Ta2Nb2SiP7 (P1)

This crystal was modelled from TaNbAs4 (Cm) by replacing 87.5% of the As by P in an ordered pattern, then replacing As by Si.

Method
Structure relaxed by r2SCAN in our DFT code. Relaxed separately: PBEsol (our DFT code) and the machine-learned potential PET-OMat-S.

Computing times, on virtual CPUs of a shared AMD EPYC server
Method | k-points | One run
r2SCAN (our DFT code) | 7×5×5 | 2.6 min on 1 CPU
r2SCAN (VASP) | 7×5×5 | not given
PBEsol (our DFT code) | 7×5×5 | 1.9 min on 1 CPU
TASK (VASP) | 7×5×5 | not given
SCAN (VASP) | 7×5×5 | not given
PET-OMat-S | n/a | under 1 s on 1 CPU
One run is the wall time to compute the 12-atom cell from scratch, at fixed geometry with those k-points, plus any analysis of its bands, orbitals and charges, which differs between methods.

The formation energy's elemental references include orthorhombic P. The density of states is a broadened average over interpolated bands, and can be 20% or more from the value at the Fermi level itself.

Structure
data_Ta2Nb2SiP7
_symmetry_space_group_name_H-M 'P1'
_symmetry_Int_Tables_number 1
_cell_length_a 4.727
_cell_length_b 6.508
_cell_length_c 6.939
_cell_angle_alpha 103.52
_cell_angle_beta 91.87
_cell_angle_gamma 110.09
loop_
_atom_site_label
_atom_site_fract_x
_atom_site_fract_y
_atom_site_fract_z
P1 0.6387 0.3323 0.6717
P2 0.6397 0.8219 0.6669
P3 0.1483 0.2202 0.7262
Si1 0.1328 0.7112 0.7159
P4 0.1757 0.8666 0.296
P5 0.1708 0.3682 0.2984
P6 0.5838 0.6727 0.0948
P7 0.5805 0.166 0.0963
Nb1 0.7644 0.0403 0.3968
Nb2 0.7511 0.5343 0.3871
Ta1 0.9993 0.0016 0.0004
Ta2 0.9993 0.4986 0.0012

Stability
At 0 K, PET-OMat-S finds no imaginary vibration in a supercell of 24 atoms.

Properties
Property | r2SCAN | PBEsol | PET-OMat-S
Formation energy (eV/atom) | −0.659 | −0.703 | −0.571
Volume per atom (Å³) | 16.12 | 15.69 | 16.33
Bulk modulus (GPa) | n/a | n/a | 134
Density of states within 0.4 eV of E_F (states/eV per atom) | 0.31 | 0.31 | n/a

It has no band gap in r2SCAN, and the states at the Fermi level are mainly P p, Ta d and Nb d.